Relaxed structures: TiWCoCu

Superlattices of TiWCoCu and TiWCoAg were built with (001) interfaces. Each has n planes of Cu and then n of Ag, and n was varied. Indices refer to the conventional cell of the ordered crystal (Pm). On the tetragonal axes of the simpler crystal in which Ti and W aren't told apart, (001) is of the type {100}. Each stands free: its atoms and lattice relaxed, so the two kinds of layer share one in-plane lattice. The two pure crystals are given unstrained, in the same structure.

TiWCoCu (Pm), spin-polarized, relaxed in PBEsol:
{"group": "Pm", "cell": {"a": 5.679, "b": 3.159, "c": 5.89, "beta": 90.42}, "sites": [["Co", "1a", 0.1194, 0, 0.2472], ["Co", "1a", 0.1236, 0, 0.754], ["Cu", "1b", 0.8862, 0.5, 0.4974], ["Cu", "1b", 0.8926, 0.5, 0.0012], ["Ti", "1a", 0.6495, 0, 0.7492], ["Ti", "1b", 0.336, 0.5, 0.5039], ["W", "1a", 0.6393, 0, 0.2441], ["W", "1b", 0.3533, 0.5, 0.0031]]}

Ti2W2Co2CuAg (Pm), 1 + 1 superlattice, relaxed in r2SCAN:
{"group": "Pm", "cell": {"a": 5.917, "b": 3.15, "c": 6.058, "beta": 90.99}, "sites": [["Ag", "1b", 0.9999, 0.5, 0.8951], ["Co", "1a", 0.2575, 0, 0.1418], ["Co", "1a", 0.7444, 0, 0.1409], ["Cu", "1b", 0.4943, 0.5, 0.8869], ["Ti", "1a", 0.7411, 0, 0.6339], ["Ti", "1b", 0.5065, 0.5, 0.3262], ["W", "1a", 0.2512, 0, 0.6207], ["W", "1b", 0.0051, 0.5, 0.3545]]}

Ti2W2Co2CuAg (Pm), 2 + 2 superlattice, relaxed in PBEsol:
{"group": "Pm", "cell": {"a": 5.934, "b": 3.15, "c": 11.884, "beta": 90.31}, "sites": [["Ag", "1b", 0.1077, 0.5, 0.0025], ["Ag", "1b", 0.1161, 0.5, 0.7488], ["Co", "1a", 0.8479, 0, 0.8757], ["Co", "1a", 0.8592, 0, 0.1345], ["Co", "1a", 0.8636, 0, 0.6137], ["Co", "1a", 0.8753, 0, 0.3751], ["Cu", "1b", 0.1006, 0.5, 0.4947], ["Cu", "1b", 0.1114, 0.5, 0.2547], ["Ti", "1a", 0.3631, 0, 0.6124], ["Ti", "1a", 0.3648, 0, 0.1349], ["Ti", "1b", 0.6624, 0.5, 0.7426], ["Ti", "1b", 0.6678, 0.5, 0.2523], ["W", "1a", 0.3635, 0, 0.3791], ["W", "1a", 0.3947, 0, 0.8804], ["W", "1b", 0.6474, 0.5, 0.0037], ["W", "1b", 0.6543, 0.5, 0.4948]]}

Ti2W2Co2CuAg (Pm), 2 + 2 superlattice, relaxed in r2SCAN:
{"group": "Pm", "cell": {"a": 6.028, "b": 3.154, "c": 11.892, "beta": 90.46}, "sites": [["Ag", "1b", 0.1058, 0.5, 0.0025], ["Ag", "1b", 0.1156, 0.5, 0.7491], ["Co", "1a", 0.847, 0, 0.8756], ["Co", "1a", 0.8595, 0, 0.1345], ["Co", "1a", 0.8632, 0, 0.6135], ["Co", "1a", 0.8723, 0, 0.3754], ["Cu", "1b", 0.1002, 0.5, 0.4934], ["Cu", "1b", 0.1117, 0.5, 0.2559], ["Ti", "1a", 0.3623, 0, 0.6121], ["Ti", "1a", 0.3643, 0, 0.1346], ["Ti", "1b", 0.6644, 0.5, 0.7427], ["Ti", "1b", 0.6709, 0.5, 0.2516], ["W", "1a", 0.3667, 0, 0.3794], ["W", "1a", 0.3948, 0, 0.8816], ["W", "1b", 0.6472, 0.5, 0.003], ["W", "1b", 0.6542, 0.5, 0.495]]}

TiWCoAg (Pm), relaxed in r2SCAN:
{"group": "Pm", "cell": {"a": 5.898, "b": 3.099, "c": 6.535, "beta": 90.41}, "sites": [["Ag", "1b", 0.0037, 0.5, 0.9021], ["Ag", "1b", 0.497, 0.5, 0.886], ["Co", "1a", 0.2543, 0, 0.161], ["Co", "1a", 0.746, 0, 0.1557], ["Ti", "1a", 0.7623, 0, 0.6189], ["Ti", "1b", 0.5057, 0.5, 0.3333], ["W", "1a", 0.2301, 0, 0.6013], ["W", "1b", 0.0009, 0.5, 0.3418]]}
